Relaxed structures: InGa3TeSe3

Biaxial strain was applied to InGa3TeSe3 in the (0001) plane. Positive strain is tensile. Indices refer to the conventional cell of the ordered crystal (P3m1). The atoms and the rest of the lattice relaxed, so that the only stress is the imposed one.

InGa3TeSe3 (P3m1), relaxed in PBE+D3(BJ) (VASP):
{"group": "P3m1", "cell": {"a": 3.915, "c": 16.328}, "sites": [["Ga", "1b", "1/3", "2/3", 0.8275], ["Ga", "1c", "2/3", "1/3", 0.1775], ["Ga", "1c", "2/3", "1/3", 0.3277], ["In", "1b", "1/3", "2/3", 0.6676], ["Se", "1b", "1/3", "2/3", 0.109], ["Se", "1b", "1/3", "2/3", 0.3955], ["Se", "1c", "2/3", "1/3", 0.5846], ["Te", "1c", "2/3", "1/3", 0.9107]]}

InGa3TeSe3 (P3m1), -0.8% biaxial strain in the (0001) plane, relaxed in PBE+D3(BJ) (VASP):
{"group": "P3m1", "cell": {"a": 3.886, "c": 16.395}, "sites": [["Ga", "1b", "1/3", "2/3", 0.8272], ["Ga", "1c", "2/3", "1/3", 0.1778], ["Ga", "1c", "2/3", "1/3", 0.3273], ["In", "1b", "1/3", "2/3", 0.6681], ["Se", "1b", "1/3", "2/3", 0.1087], ["Se", "1b", "1/3", "2/3", 0.3957], ["Se", "1c", "2/3", "1/3", 0.5844], ["Te", "1c", "2/3", "1/3", 0.9109]]}

InGa3TeSe3 (P3m1), -1.6% biaxial strain in the (0001) plane, relaxed in PBE+D3(BJ) (VASP):
{"group": "P3m1", "cell": {"a": 3.855, "c": 16.463}, "sites": [["Ga", "1b", "1/3", "2/3", 0.827], ["Ga", "1c", "2/3", "1/3", 0.1781], ["Ga", "1c", "2/3", "1/3", 0.3268], ["In", "1b", "1/3", "2/3", 0.6686], ["Se", "1b", "1/3", "2/3", 0.1084], ["Se", "1b", "1/3", "2/3", 0.3958], ["Se", "1c", "2/3", "1/3", 0.5842], ["Te", "1c", "2/3", "1/3", 0.9112]]}

InGa3TeSe3 (P3m1), -2.4% biaxial strain in the (0001) plane, relaxed in PBE+D3(BJ) (VASP):
{"group": "P3m1", "cell": {"a": 3.823, "c": 16.533}, "sites": [["Ga", "1b", "1/3", "2/3", 0.8267], ["Ga", "1c", "2/3", "1/3", 0.1784], ["Ga", "1c", "2/3", "1/3", 0.3264], ["In", "1b", "1/3", "2/3", 0.6691], ["Se", "1b", "1/3", "2/3", 0.1081], ["Se", "1b", "1/3", "2/3", 0.396], ["Se", "1c", "2/3", "1/3", 0.584], ["Te", "1c", "2/3", "1/3", 0.9114]]}

InGa3TeSe3 (P3m1), -2.4% biaxial strain in the (0001) plane, other dimensions held, relaxed in PBE+D3(BJ) (VASP):
{"group": "P3m1", "cell": {"a": 3.823, "c": 16.32}, "sites": [["Ga", "1b", "1/3", "2/3", 0.8272], ["Ga", "1c", "2/3", "1/3", 0.1779], ["Ga", "1c", "2/3", "1/3", 0.3274], ["In", "1b", "1/3", "2/3", 0.668], ["Se", "1b", "1/3", "2/3", 0.1069], ["Se", "1b", "1/3", "2/3", 0.3976], ["Se", "1c", "2/3", "1/3", 0.5821], ["Te", "1c", "2/3", "1/3", 0.9128]]}
